Relaxed structures: HfNbC2

Biaxial strain was applied to HfNbC2 in the (100) plane. Positive strain is tensile. Indices refer to the conventional cell of the ordered crystal (P4/mmm). On the cubic axes of the simpler crystal in which Nb and Hf aren't told apart, (100) is of the type {110}. The atoms and the rest of the lattice relaxed, so that the only stress is the imposed one.

HfNbC2 (P4/mmm), -1.6% biaxial strain in the (100) plane, relaxed in PBE (VASP):
{"group": "Pmmm", "cell": {"a": 3.175, "b": 3.257, "c": 4.48}, "sites": [["C", "1c", 0, 0, 0.5], ["C", "1f", 0.5, 0.5, 0], ["Hf", "1a", 0, 0, 0], ["Nb", "1h", 0.5, 0.5, 0.5]]}

HfNbC2 (P4/mmm), -1.6% biaxial strain in the (100) plane, relaxed in r2SCAN (VASP):
{"group": "Pmmm", "cell": {"a": 3.17, "b": 3.251, "c": 4.472}, "sites": [["C", "1c", 0, 0, 0.5], ["C", "1f", 0.5, 0.5, 0], ["Hf", "1a", 0, 0, 0], ["Nb", "1h", 0.5, 0.5, 0.5]]}

HfNbC2 (P4/mmm), -0.8% biaxial strain in the (100) plane, relaxed in PBE (VASP):
{"group": "Pmmm", "cell": {"a": 3.201, "b": 3.241, "c": 4.516}, "sites": [["C", "1c", 0, 0, 0.5], ["C", "1f", 0.5, 0.5, 0], ["Hf", "1a", 0, 0, 0], ["Nb", "1h", 0.5, 0.5, 0.5]]}

HfNbC2 (P4/mmm), -0.8% biaxial strain in the (100) plane, relaxed in r2SCAN (VASP):
{"group": "Pmmm", "cell": {"a": 3.196, "b": 3.235, "c": 4.509}, "sites": [["C", "1c", 0, 0, 0.5], ["C", "1f", 0.5, 0.5, 0], ["Hf", "1a", 0, 0, 0], ["Nb", "1h", 0.5, 0.5, 0.5]]}

HfNbC2 (P4/mmm), +0.8% biaxial strain in the (100) plane, relaxed in PBE (VASP):
{"group": "Pmmm", "cell": {"a": 3.214, "b": 3.253, "c": 4.589}, "sites": [["C", "1c", 0, 0, 0.5], ["C", "1f", 0.5, 0.5, 0], ["Hf", "1a", 0, 0, 0], ["Nb", "1h", 0.5, 0.5, 0.5]]}

HfNbC2 (P4/mmm), +0.8% biaxial strain in the (100) plane, relaxed in r2SCAN (VASP):
{"group": "Pmmm", "cell": {"a": 3.209, "b": 3.248, "c": 4.581}, "sites": [["C", "1c", 0, 0, 0.5], ["C", "1f", 0.5, 0.5, 0], ["Hf", "1a", 0, 0, 0], ["Nb", "1h", 0.5, 0.5, 0.5]]}

HfNbC2 (P4/mmm), +1.6% biaxial strain in the (100) plane, relaxed in PBE (VASP):
{"group": "Pmmm", "cell": {"a": 3.201, "b": 3.279, "c": 4.626}, "sites": [["C", "1c", 0, 0, 0.5], ["C", "1f", 0.5, 0.5, 0], ["Hf", "1a", 0, 0, 0], ["Nb", "1h", 0.5, 0.5, 0.5]]}

HfNbC2 (P4/mmm), +1.6% biaxial strain in the (100) plane, relaxed in PBEsol (Quantum ESPRESSO):
{"group": "Pmmm", "cell": {"a": 3.175, "b": 3.254, "c": 4.59}, "sites": [["C", "1c", 0, 0, 0.5], ["C", "1f", 0.5, 0.5, 0], ["Hf", "1a", 0, 0, 0], ["Nb", "1h", 0.5, 0.5, 0.5]]}

HfNbC2 (P4/mmm), +1.6% biaxial strain in the (100) plane, relaxed in r2SCAN (VASP):
{"group": "Pmmm", "cell": {"a": 3.196, "b": 3.273, "c": 4.618}, "sites": [["C", "1c", 0, 0, 0.5], ["C", "1f", 0.5, 0.5, 0], ["Hf", "1a", 0, 0, 0], ["Nb", "1h", 0.5, 0.5, 0.5]]}

HfNbC2 (P4/mmm), +1.6% biaxial strain in the (100) plane, other dimensions held, relaxed in PBE (VASP):
{"group": "Pmmm", "cell": {"a": 3.227, "b": 3.279, "c": 4.626}, "sites": [["C", "1c", 0, 0, 0.5], ["C", "1f", 0.5, 0.5, 0], ["Hf", "1a", 0, 0, 0], ["Nb", "1h", 0.5, 0.5, 0.5]]}

HfNbC2 (P4/mmm), +1.6% biaxial strain in the (100) plane, other dimensions held, relaxed in r2SCAN (VASP):
{"group": "Pmmm", "cell": {"a": 3.222, "b": 3.273, "c": 4.618}, "sites": [["C", "1c", 0, 0, 0.5], ["C", "1f", 0.5, 0.5, 0], ["Hf", "1a", 0, 0, 0], ["Nb", "1h", 0.5, 0.5, 0.5]]}
